Relaxed structures: MgCu4Sn

In MgCu4Sn, one Sn atom in 4 was replaced by Zn, Sb or Pb. All runs used one cell of 24 atoms, in which the atoms and the lattice relaxed.

Zn substituting for Sn in MgCu4Sn (F-43m), 1 in 4, relaxed in r2SCAN (VASP):
{"group": "P-43m", "cell": {"a": 6.957}, "sites": [["Cu", "4e", 0.3754, 0.3754, 0.3754], ["Cu", "12i", 0.1232, 0.1232, 0.3724], ["Mg", "4e", 0.242, 0.242, 0.758], ["Sn", "3c", 0, 0.5, 0.5], ["Zn", "1a", 0, 0, 0]]}

Zn substituting for Sn in MgCu4Sn (F-43m), 1 in 4, relaxed in PBEsol (VASP):
{"group": "P-43m", "cell": {"a": 6.934}, "sites": [["Cu", "4e", 0.3753, 0.3753, 0.3753], ["Cu", "12i", 0.1231, 0.1231, 0.3722], ["Mg", "4e", 0.2421, 0.2421, 0.7579], ["Sn", "3c", 0, 0.5, 0.5], ["Zn", "1a", 0, 0, 0]]}

Sb substituting for Sn in MgCu4Sn (F-43m), 1 in 4, relaxed in r2SCAN (VASP):
{"group": "P-43m", "cell": {"a": 7.001}, "sites": [["Cu", "4e", 0.3755, 0.3755, 0.3755], ["Cu", "12i", 0.1255, 0.1255, 0.3776], ["Mg", "4e", 0.2511, 0.2511, 0.7489], ["Sb", "1a", 0, 0, 0], ["Sn", "3c", 0, 0.5, 0.5]]}

Sb substituting for Sn in MgCu4Sn (F-43m), 1 in 4, relaxed in PBEsol (VASP):
{"group": "P-43m", "cell": {"a": 6.979}, "sites": [["Cu", "4e", 0.3755, 0.3755, 0.3755], ["Cu", "12i", 0.1255, 0.1255, 0.3774], ["Mg", "4e", 0.251, 0.251, 0.749], ["Sb", "1a", 0, 0, 0], ["Sn", "3c", 0, 0.5, 0.5]]}

Pb substituting for Sn in MgCu4Sn (F-43m), 1 in 4, relaxed in r2SCAN (VASP):
{"group": "P-43m", "cell": {"a": 7.011}, "sites": [["Cu", "4e", 0.3759, 0.3759, 0.3759], ["Cu", "12i", 0.1261, 0.1261, 0.379], ["Mg", "4e", 0.2508, 0.2508, 0.7492], ["Pb", "1a", 0, 0, 0], ["Sn", "3c", 0, 0.5, 0.5]]}

Pb substituting for Sn in MgCu4Sn (F-43m), 1 in 4, relaxed in PBEsol (VASP):
{"group": "P-43m", "cell": {"a": 6.992}, "sites": [["Cu", "4e", 0.3759, 0.3759, 0.3759], ["Cu", "12i", 0.1262, 0.1262, 0.3788], ["Mg", "4e", 0.2507, 0.2507, 0.7493], ["Pb", "1a", 0, 0, 0], ["Sn", "3c", 0, 0.5, 0.5]]}
